Relaxed structures: Ag2CdGeSe2Te2

In Ag2CdGeSe2Te2, every Cd atom was replaced by Mg or Zn. Each began in the structure of Ag2CdGeSe2Te2, and the atoms and the lattice relaxed within its symmetry.

Ag2CdGeSe2Te2 (C2), relaxed in LDA (VASP):
{"group": "C2", "cell": {"a": 13.384, "b": 6.038, "c": 6.044, "beta": 115.76}, "sites": [["Ag", "4c", 0.2487, 0.9878, 0.279], ["Cd", "2a", 0, 0.504, 0], ["Ge", "2b", 0, 0.0289, 0.5], ["Se", "4c", 0.1191, 0.2416, 0.3759], ["Te", "4c", 0.1317, 0.7728, 0.8552]]}

Ag2CdGeSe2Te2 (C2), relaxed in HISS (our DFT code):
{"group": "C2", "cell": {"a": 13.836, "b": 6.097, "c": 6.074, "beta": 115.05}, "sites": [["Ag", "4c", 0.2498, 0.9971, 0.2795], ["Cd", "2a", 0, 0.4943, 0], ["Ge", "2b", 0, 0.0225, 0.5], ["Se", "4c", 0.1131, 0.236, 0.3814], ["Te", "4c", 0.1252, 0.7771, 0.8518]]}

Ag2MgGeSe2Te2 (C2), relaxed in PBEsol (our DFT code):
{"group": "C2", "cell": {"a": 13.467, "b": 6.089, "c": 6.086, "beta": 115.98}, "sites": [["Ag", "4c", 0.249, 0.993, 0.2787], ["Ge", "2b", 0, 0.0275, 0.5], ["Mg", "2a", 0, 0.4915, 0], ["Se", "4c", 0.1168, 0.2429, 0.3759], ["Te", "4c", 0.1289, 0.7732, 0.8558]]}

Ag2MgGeSe2Te2 (C2), relaxed in LDA (VASP):
{"group": "C2", "cell": {"a": 13.313, "b": 6.046, "c": 6.043, "beta": 116.15}, "sites": [["Ag", "4c", 0.2491, 0.9933, 0.2784], ["Ge", "2b", 0, 0.0278, 0.5], ["Mg", "2a", 0, 0.4909, 0], ["Se", "4c", 0.1181, 0.244, 0.3756], ["Te", "4c", 0.1297, 0.7718, 0.8579]]}

Ag2MgGeSe2Te2 (C2), relaxed in r2SCAN+SOC (our DFT code):
{"group": "C2", "cell": {"a": 13.787, "b": 6.094, "c": 6.067, "beta": 115.29}, "sites": [["Ag", "4c", 0.2493, 0.9982, 0.281], ["Ge", "2b", 0, 0.0236, 0.5], ["Mg", "2a", 0, 0.4867, 0], ["Se", "4c", 0.1132, 0.2422, 0.3763], ["Te", "4c", 0.1259, 0.7729, 0.8565]]}

Ag2MgGeSe2Te2 (C2), relaxed in HSE06 (our DFT code):
{"group": "C2", "cell": {"a": 13.837, "b": 6.096, "c": 6.077, "beta": 115.28}, "sites": [["Ag", "4c", 0.2492, 0.0018, 0.2776], ["Ge", "2b", 0, 0.0219, 0.5], ["Mg", "2a", 0, 0.4832, 0], ["Se", "4c", 0.1126, 0.241, 0.3792], ["Te", "4c", 0.1237, 0.7732, 0.8557]]}

Ag2MgGeSe2Te2 (C2), relaxed in HISS (our DFT code):
{"group": "C2", "cell": {"a": 13.801, "b": 6.074, "c": 6.051, "beta": 115.23}, "sites": [["Ag", "4c", 0.2495, 0.0026, 0.2784], ["Ge", "2b", 0, 0.0213, 0.5], ["Mg", "2a", 0, 0.4822, 0], ["Se", "4c", 0.1118, 0.2398, 0.3798], ["Te", "4c", 0.1231, 0.7744, 0.8549]]}

Ag2ZnGeSe2Te2 (C2), relaxed in LDA (VASP):
{"group": "C2", "cell": {"a": 13.563, "b": 5.838, "c": 5.825, "beta": 115.02}, "sites": [["Ag", "4c", 0.2494, 0.0002, 0.2812], ["Ge", "2b", 0, 0.0244, 0.5], ["Se", "4c", 0.1143, 0.2542, 0.3635], ["Te", "4c", 0.1247, 0.7566, 0.87], ["Zn", "2a", 0, 0.4906, 0]]}

Ag2ZnGeSe2Te2 (C2), relaxed in r2SCAN+SOC (our DFT code):
{"group": "C2", "cell": {"a": 14.003, "b": 5.894, "c": 5.869, "beta": 114.27}, "sites": [["Ag", "4c", 0.2492, 0.9983, 0.2846], ["Ge", "2b", 0, 0.0244, 0.5], ["Se", "4c", 0.1095, 0.251, 0.3619], ["Te", "4c", 0.1223, 0.7605, 0.8632], ["Zn", "2a", 0, 0.4933, 0]]}

Ag2ZnGeSe2Te2 (C2), relaxed in HSE06 (our DFT code):
{"group": "C2", "cell": {"a": 14.039, "b": 5.915, "c": 5.891, "beta": 114.25}, "sites": [["Ag", "4c", 0.2492, 0.0036, 0.2804], ["Ge", "2b", 0, 0.0208, 0.5], ["Se", "4c", 0.1092, 0.2485, 0.3674], ["Te", "4c", 0.1207, 0.7623, 0.8629], ["Zn", "2a", 0, 0.4876, 0]]}

Ag2ZnGeSe2Te2 (C2), relaxed in HISS (our DFT code):
{"group": "C2", "cell": {"a": 14.031, "b": 5.872, "c": 5.846, "beta": 114.11}, "sites": [["Ag", "4c", 0.2494, 0.0038, 0.2817], ["Ge", "2b", 0, 0.0206, 0.5], ["Se", "4c", 0.108, 0.2481, 0.3665], ["Te", "4c", 0.1199, 0.7625, 0.8621], ["Zn", "2a", 0, 0.4876, 0]]}

Ag2MgGeSe2Te2 (C2), held on the lattice of Ag2CdGeSe2Te2, relaxed in r2SCAN (our DFT code):
{"group": "C2", "cell": {"a": 13.766, "b": 6.133, "c": 6.107, "beta": 115.18}, "sites": [["Ag", "4c", 0.2494, 0.9971, 0.279], ["Ge", "2b", 0, 0.0241, 0.5], ["Mg", "2a", 0, 0.4859, 0], ["Se", "4c", 0.1134, 0.2421, 0.3768], ["Te", "4c", 0.1255, 0.7743, 0.8551]]}

Ag2MgGeSe2Te2 (C2), held on the lattice of Ag2CdGeSe2Te2, relaxed in PBEsol (our DFT code):
{"group": "C2", "cell": {"a": 13.527, "b": 6.088, "c": 6.093, "beta": 115.66}, "sites": [["Ag", "4c", 0.249, 0.9935, 0.2778], ["Ge", "2b", 0, 0.027, 0.5], ["Mg", "2a", 0, 0.4897, 0], ["Se", "4c", 0.117, 0.2432, 0.377], ["Te", "4c", 0.1285, 0.7736, 0.8559]]}

Ag2MgGeSe2Te2 (C2), held on the lattice of Ag2CdGeSe2Te2, relaxed in LDA (VASP):
{"group": "C2", "cell": {"a": 13.384, "b": 6.038, "c": 6.043, "beta": 115.75}, "sites": [["Ag", "4c", 0.2491, 0.9938, 0.2776], ["Ge", "2b", 0, 0.0272, 0.5], ["Mg", "2a", 0, 0.4889, 0], ["Se", "4c", 0.1183, 0.2444, 0.3768], ["Te", "4c", 0.1292, 0.7722, 0.858]]}

Ag2MgGeSe2Te2 (C2), held on the lattice of Ag2CdGeSe2Te2, relaxed in r2SCAN+SOC (our DFT code):
{"group": "C2", "cell": {"a": 13.771, "b": 6.133, "c": 6.109, "beta": 115.22}, "sites": [["Ag", "4c", 0.2494, 0.9976, 0.2794], ["Ge", "2b", 0, 0.0239, 0.5], ["Mg", "2a", 0, 0.4855, 0], ["Se", "4c", 0.1134, 0.2423, 0.3769], ["Te", "4c", 0.1256, 0.774, 0.8558]]}

Ag2MgGeSe2Te2 (C2), held on the lattice of Ag2CdGeSe2Te2, relaxed in HSE06 (our DFT code):
{"group": "C2", "cell": {"a": 13.858, "b": 6.133, "c": 6.116, "beta": 115.19}, "sites": [["Ag", "4c", 0.2493, 0.0018, 0.2761], ["Ge", "2b", 0, 0.0219, 0.5], ["Mg", "2a", 0, 0.4818, 0], ["Se", "4c", 0.1127, 0.2408, 0.3799], ["Te", "4c", 0.1233, 0.7741, 0.8552]]}

Ag2MgGeSe2Te2 (C2), held on the lattice of Ag2CdGeSe2Te2, relaxed in HISS (our DFT code):
{"group": "C2", "cell": {"a": 13.834, "b": 6.098, "c": 6.075, "beta": 115.05}, "sites": [["Ag", "4c", 0.2494, 0.0021, 0.2771], ["Ge", "2b", 0, 0.0215, 0.5], ["Mg", "2a", 0, 0.4815, 0], ["Se", "4c", 0.1117, 0.2398, 0.3801], ["Te", "4c", 0.1227, 0.7751, 0.8539]]}
